Au4Ag2In3 (C2/m)

The starting structure is a calculated one from the Alexandria database (agm003341022).

We optimised the atoms and lattice with plane-wave PBEsol in our DFT code, keeping the symmetry. For comparison we relaxed it with the hybrid HSE06 (our DFT code), the machine-learned potential PET-OMAD-S and r2SCAN (our DFT code).

Computing times, on virtual CPUs of a shared AMD EPYC server
Method | k-points | One run
PBEsol (our DFT code) | 10×10×3 | 74 s on 1 CPU
TM (VASP) | 10×10×3 | not given
r2SCAN (our DFT code) | 10×10×3 | 62 s on 1 CPU
HSEsol+SOC (our DFT code) | 10×10×3 | 4.9 min on 16 CPUs
HSE06 (our DFT code) | 10×10×3 | 59 s on 12 CPUs
PET-OMAD-S | n/a | under 1 s on 1 CPU
One run is the wall time to compute the 9-atom cell from scratch, at fixed geometry with those k-points, plus any analysis of its bands, orbitals and charges, which differs between methods.

HSE06 tends to make a metal's bands too wide and its moments too large, so a GGA is often nearer to measurement. The density of states is a broadened average over interpolated bands, and can be 20% or more from the value at the Fermi level itself.

{"space_group": "C2/m (No. 12)", "abc_angstrom": [9.345, 3.271, 11.353], "angles": [90, 100.85, 90], "sites": [["Ag", "4i", 0.6247, 0, 0.2226], ["In", "2a", 0, 0, 0], ["In", "4i", 0.385, 0, 0.3481], ["Au", "4i", 0.128, 0, 0.4378], ["Au", "4i", 0.3087, 0, 0.1045]]}

Property | PBEsol | HSE06 | PET-OMAD-S | r2SCAN
Formation energy (eV/atom) | −0.129 | −0.148 | −0.121 | −0.150
Volume per atom (Å³) | 18.94 | 19.65 | 18.95 | 19.66
Bulk modulus (GPa) | 95 | n/a | 91 | n/a
Density of states at E_F (states/eV per atom) | 0.29 | 0.26 | n/a | 0.29
Shear modulus (GPa) | 20 | n/a | 19 | n/a
Debye temperature from elasticity (K) | 157 | n/a | 151 | n/a
Highest phonon at Γ (cm⁻¹) | 168 | n/a | 166 | 163

It has no band gap in PBEsol. It has none in HSEsol+SOC or HSE06 either.

At 0 K, PBEsol finds no imaginary vibration at the zone centre, though r2SCAN finds almost no stiffness against one strain.